Relaxed structures: CdHgSTe

In CdHgSTe, every Hg atom was replaced by Mg, Sn or Pb. Each began in the structure of CdHgSTe, and the atoms and the lattice relaxed within its symmetry.

CdHgSTe (R3m), relaxed in PBE (ABINIT):
{"group": "R3m", "cell": {"a": 4.466, "c": 21.874}, "sites": [["Cd", "3a", 0, 0, 0.4916], ["Hg", "3a", 0, 0, 0.007], ["S", "3a", 0, 0, 0.3751], ["Te", "3a", 0, 0, 0.8763]]}

CdHgSTe (R3m), relaxed in TPSS (VASP):
{"group": "R3m", "cell": {"a": 4.466, "c": 21.839}, "sites": [["Cd", "3a", 0, 0, 0.508], ["Hg", "3a", 0, 0, 0.9935], ["S", "3a", 0, 0, 0.6248], ["Te", "3a", 0, 0, 0.1237]]}

CdMgSTe (R3m), relaxed in PBE (ABINIT):
{"group": "R3m", "cell": {"a": 4.354, "c": 21.568}, "sites": [["Cd", "3a", 0, 0, 0.4899], ["Mg", "3a", 0, 0, 0.0102], ["S", "3a", 0, 0, 0.3708], ["Te", "3a", 0, 0, 0.8791]]}

CdMgSTe (R3m), relaxed in TPSS (VASP):
{"group": "R3m", "cell": {"a": 4.34, "c": 21.568}, "sites": [["Cd", "3a", 0, 0, 0.4899], ["Mg", "3a", 0, 0, 0.0102], ["S", "3a", 0, 0, 0.3706], ["Te", "3a", 0, 0, 0.8792]]}

CdSnSTe (R3m), unstable to distortion according to a learned potential, relaxed in PBE (ABINIT):
{"group": "R3m", "cell": {"a": 4.818, "c": 19.374}, "sites": [["Cd", "3a", 0, 0, 0.5066], ["S", "3a", 0, 0, 0.6399], ["Sn", "3a", 0, 0, 0.9745], ["Te", "3a", 0, 0, 0.129]]}

CdSnSTe (R3m), unstable to distortion according to a learned potential, relaxed in PBEsol (VASP):
{"group": "R3m", "cell": {"a": 4.735, "c": 18.51}, "sites": [["Cd", "3a", 0, 0, 0.4941], ["S", "3a", 0, 0, 0.3559], ["Sn", "3a", 0, 0, 0.0297], ["Te", "3a", 0, 0, 0.8703]]}

CdSnSTe (R3m), unstable to distortion according to a learned potential, relaxed in TPSS (VASP):
{"group": "R3m", "cell": {"a": 4.808, "c": 18.815}, "sites": [["Cd", "3a", 0, 0, 0.506], ["S", "3a", 0, 0, 0.6437], ["Sn", "3a", 0, 0, 0.9707], ["Te", "3a", 0, 0, 0.1297]]}

CdPbSTe (R3m), relaxed in PBE (ABINIT) (doubtful):
{"group": "R3m", "cell": {"a": 4.788, "c": 21.921}, "sites": [["Cd", "3a", 0, 0, 0.5068], ["Pb", "3a", 0, 0, 0.9873], ["S", "3a", 0, 0, 0.6239], ["Te", "3a", 0, 0, 0.132]]}

CdPbSTe (R3m), relaxed in TPSS (VASP):
{"group": "R3m", "cell": {"a": 4.795, "c": 21.806}, "sites": [["Cd", "3a", 0, 0, 0.5065], ["Pb", "3a", 0, 0, 0.9867], ["S", "3a", 0, 0, 0.6245], ["Te", "3a", 0, 0, 0.1323]]}

CdPbSTe (R3m), held on the lattice of CdHgSTe, relaxed in PBE (ABINIT):
{"group": "R3m", "cell": {"a": 4.466, "c": 21.875}, "sites": [["Cd", "3a", 0, 0, 0.5074], ["Pb", "3a", 0, 0, 0.9913], ["S", "3a", 0, 0, 0.6206], ["Te", "3a", 0, 0, 0.1307]]}

CdPbSTe (R3m), held on the lattice of CdHgSTe, relaxed in PBEsol (VASP):
{"group": "R3m", "cell": {"a": 4.376, "c": 21.483}, "sites": [["Cd", "3a", 0, 0, 0.5075], ["Pb", "3a", 0, 0, 0.9913], ["S", "3a", 0, 0, 0.6208], ["Te", "3a", 0, 0, 0.1305]]}

CdPbSTe (R3m), held on the lattice of CdHgSTe, relaxed in TPSS (VASP):
{"group": "R3m", "cell": {"a": 4.466, "c": 21.839}, "sites": [["Cd", "3a", 0, 0, 0.493], ["Pb", "3a", 0, 0, 0.0087], ["S", "3a", 0, 0, 0.3794], ["Te", "3a", 0, 0, 0.8689]]}
